Relaxed structures: TaVO5

Sheets with different numbers of (001) layers were taken from layered TaVO5, stacked as in the bulk. Indices refer to the conventional cell of the ordered crystal (P21/m). Each sheet stands free in vacuum, and its atoms and in-plane lattice relaxed.

TaVO5 (P21/m), relaxed in PBE+D3(BJ) (VASP):
{"group": "P2_1/m", "cell": {"a": 6.476, "b": 3.754, "c": 6.998, "beta": 90.45}, "sites": [["O", "2e", 0.0279, 0.25, 0.6906], ["O", "2e", 0.1437, 0.75, 0.9663], ["O", "2e", 0.2505, 0.25, 0.2072], ["O", "2e", 0.3179, 0.75, 0.5145], ["O", "2e", 0.4714, 0.25, 0.8207], ["Ta", "2e", 0.2089, 0.25, 0.9076], ["V", "2e", 0.2533, 0.75, 0.2958]]}

A sheet of TaVO5 (P21/m), 1 layer, relaxed in PBE+D3(BJ) (VASP):
14
Lattice="3.7481 0 0 0 6.4443 0 0 0 20.2005" pbc="T T F"
O 2.811 2.008 6.471
O 2.811 6.212 7.92
V 2.811 1.607 7.996
O 0.937 1.601 8.625
O 2.811 3.409 8.805
Ta 2.811 5.097 9.461
O 0.937 5.518 9.875
O 2.811 0.926 10.326
Ta 0.937 1.347 10.74
O 0.937 3.036 11.395
O 2.811 4.843 11.576
V 0.937 4.837 12.204
O 0.937 0.232 12.28
O 0.937 4.437 13.729

A sheet of TaVO5 (P21/m), 2 layers, relaxed in PBE+D3(BJ) (VASP):
28
Lattice="3.7498 0 0 0 6.4599 0 0 0 27.1977" pbc="T T F"
O 2.812 1.998 6.436
O 2.812 6.228 7.885
V 2.812 1.605 7.963
O 0.937 1.598 8.596
O 2.812 3.415 8.754
Ta 2.812 5.101 9.417
O 0.937 5.523 9.83
O 2.812 0.922 10.291
Ta 0.937 1.346 10.703
O 0.937 3.05 11.313
O 2.812 4.845 11.525
V 0.937 4.836 12.143
O 0.937 0.2 12.23
O 2.812 2.083 13.524
O 0.937 4.432 13.674
O 2.812 6.314 14.967
V 2.812 1.678 15.054
O 0.937 1.669 15.673
O 2.812 3.464 15.884
Ta 2.812 5.168 16.494
O 0.937 5.592 16.907
O 2.812 0.991 17.368
Ta 0.937 1.414 17.78
O 0.937 3.099 18.444
O 2.812 4.917 18.601
V 0.937 4.909 19.234
O 0.937 0.287 19.313
O 0.937 4.516 20.761
